Relaxed structures: BaCa2F6

In BaCa2F6, a fraction x of the Ba atoms was replaced by Sr. Every composition used one cell of 18 atoms with 2 of these sites, and the atoms and the lattice relaxed.

BaCa2F6 (C2/m), relaxed in PBE (GPAW):
{"group": "C2/m", "cell": {"a": 7.128, "b": 12.109, "c": 4.106, "beta": 125.15}, "sites": [["Ba", "2a", 0, 0, 0], ["Ca", "4g", 0, 0.3297, 0], ["F", "4i", 0.2218, 0.5, 0.2219], ["F", "8j", 0.2351, 0.3222, 0.735]]}

SrCa2F6 (C2/m), relaxed in PBE (GPAW):
{"group": "C2/m", "cell": {"a": 6.909, "b": 11.916, "c": 3.989, "beta": 125.23}, "sites": [["Ca", "4g", 0, 0.3316, 0], ["F", "4i", 0.2369, 0.5, 0.237], ["F", "8j", 0.2434, 0.3282, 0.7433], ["Sr", "2a", 0, 0, 0]]}
